Relaxed structures: Ni2In3

In Ni2In3, one In atom in 18 (6-fold site) was replaced by Ta or Ir. All runs used one cell of 30 atoms, in which the atoms and the lattice relaxed.

Ni2In3 (P-3m1), relaxed in r2SCAN+SOC:
{"group": "P-3m1", "cell": {"a": 4.376, "c": 5.301}, "sites": [["In", "1a", 0, 0, 0], ["In", "2d", "1/3", "2/3", 0.3539], ["Ni", "2d", "1/3", "2/3", 0.8588]]}

Ta substituting for In (6-fold site) in Ni2In3 (P-3m1), 1 in 18, relaxed in r2SCAN:
{"group": "P-31m", "cell": {"a": 7.567, "c": 10.606}, "sites": [["In", "1b", 0, 0, 0.5], ["In", "2c", "1/3", "2/3", 0], ["In", "2d", "1/3", "2/3", 0.5], ["In", "6k", 0, 0.3302, 0.8228], ["In", "6k", 0, 0.3364, 0.3233], ["Ni", "6k", 0, 0.3191, 0.0701], ["Ni", "6k", 0, 0.3321, 0.571], ["Ta", "1a", 0, 0, 0]]}

Ta substituting for In (6-fold site) in Ni2In3 (P-3m1), 1 in 18, relaxed in PBEsol:
{"group": "P-31m", "cell": {"a": 7.528, "c": 10.553}, "sites": [["In", "1b", 0, 0, 0.5], ["In", "2c", "1/3", "2/3", 0], ["In", "2d", "1/3", "2/3", 0.5], ["In", "6k", 0, 0.33, 0.8224], ["In", "6k", 0, 0.3366, 0.3229], ["Ni", "6k", 0, 0.3196, 0.0699], ["Ni", "6k", 0, 0.332, 0.5707], ["Ta", "1a", 0, 0, 0]]}

Ta substituting for In (6-fold site) in Ni2In3 (P-3m1), 1 in 18, relaxed in r2SCAN+SOC:
{"group": "P-31m", "cell": {"a": 7.564, "c": 10.603}, "sites": [["In", "1b", 0, 0, 0.5], ["In", "2c", "1/3", "2/3", 0], ["In", "2d", "1/3", "2/3", 0.5], ["In", "6k", 0, 0.3304, 0.8228], ["In", "6k", 0, 0.3363, 0.3233], ["Ni", "6k", 0, 0.3191, 0.0701], ["Ni", "6k", 0, 0.3321, 0.5711], ["Ta", "1a", 0, 0, 0]]}

Ta substituting for In (6-fold site) in Ni2In3 (P-3m1), 1 in 18, relaxed in HSE06:
{"group": "P-31m", "cell": {"a": 7.561, "c": 10.622}, "sites": [["In", "1b", 0, 0, 0.5], ["In", "2c", "1/3", "2/3", 0], ["In", "2d", "1/3", "2/3", 0.5], ["In", "6k", 0, 0.3299, 0.8227], ["In", "6k", 0, 0.3364, 0.3235], ["Ni", "6k", 0, 0.3181, 0.0701], ["Ni", "6k", 0, 0.3322, 0.5713], ["Ta", "1a", 0, 0, 0]]}

Ta substituting for In (6-fold site) in Ni2In3 (P-3m1), 1 in 18, relaxed in HISS:
{"group": "P-31m", "cell": {"a": 7.514, "c": 10.569}, "sites": [["In", "1b", 0, 0, 0.5], ["In", "2c", "1/3", "2/3", 0], ["In", "2d", "1/3", "2/3", 0.5], ["In", "6k", 0, 0.3303, 0.1772], ["In", "6k", 0, 0.3361, 0.6763], ["Ni", "6k", 0, 0.3189, 0.9297], ["Ni", "6k", 0, 0.3323, 0.4285], ["Ta", "1a", 0, 0, 0]]}

Ir substituting for In (6-fold site) in Ni2In3 (P-3m1), 1 in 18, relaxed in r2SCAN:
{"group": "P-31m", "cell": {"a": 7.569, "c": 10.519}, "sites": [["In", "1b", 0, 0, 0.5], ["In", "2c", "1/3", "2/3", 0], ["In", "2d", "1/3", "2/3", 0.5], ["In", "6k", 0, 0.3068, 0.828], ["In", "6k", 0, 0.3459, 0.3232], ["Ir", "1a", 0, 0, 0], ["Ni", "6k", 0, 0.3305, 0.5724], ["Ni", "6k", 0, 0.3364, 0.0712]]}

Ir substituting for In (6-fold site) in Ni2In3 (P-3m1), 1 in 18, relaxed in PBEsol:
{"group": "P-31m", "cell": {"a": 7.53, "c": 10.47}, "sites": [["In", "1b", 0, 0, 0.5], ["In", "2c", "1/3", "2/3", 0], ["In", "2d", "1/3", "2/3", 0.5], ["In", "6k", 0, 0.3069, 0.8274], ["In", "6k", 0, 0.3463, 0.3228], ["Ir", "1a", 0, 0, 0], ["Ni", "6k", 0, 0.3303, 0.5721], ["Ni", "6k", 0, 0.3363, 0.0708]]}

Ir substituting for In (6-fold site) in Ni2In3 (P-3m1), 1 in 18, relaxed in r2SCAN+SOC:
{"group": "P-31m", "cell": {"a": 7.563, "c": 10.525}, "sites": [["In", "1b", 0, 0, 0.5], ["In", "2c", "1/3", "2/3", 0], ["In", "2d", "1/3", "2/3", 0.5], ["In", "6k", 0, 0.309, 0.8276], ["In", "6k", 0, 0.345, 0.3232], ["Ir", "1a", 0, 0, 0], ["Ni", "6k", 0, 0.3307, 0.5723], ["Ni", "6k", 0, 0.3349, 0.0711]]}

Ir substituting for In (6-fold site) in Ni2In3 (P-3m1), 1 in 18, relaxed in HSE06:
{"group": "P-31m", "cell": {"a": 7.581, "c": 10.497}, "sites": [["In", "1b", 0, 0, 0.5], ["In", "2c", "1/3", "2/3", 0], ["In", "2d", "1/3", "2/3", 0.5], ["In", "6k", 0, 0.302, 0.8301], ["In", "6k", 0, 0.3462, 0.3245], ["Ir", "1a", 0, 0, 0], ["Ni", "6k", 0, 0.3309, 0.5738], ["Ni", "6k", 0, 0.3409, 0.0728]]}

Ir substituting for In (6-fold site) in Ni2In3 (P-3m1), 1 in 18, relaxed in HISS:
{"group": "P-31m", "cell": {"a": 7.541, "c": 10.44}, "sites": [["In", "1b", 0, 0, 0.5], ["In", "2c", "1/3", "2/3", 0], ["In", "2d", "1/3", "2/3", 0.5], ["In", "6k", 0, 0.3016, 0.8307], ["In", "6k", 0, 0.3454, 0.325], ["Ir", "1a", 0, 0, 0], ["Ni", "6k", 0, 0.3313, 0.5741], ["Ni", "6k", 0, 0.3424, 0.0735]]}
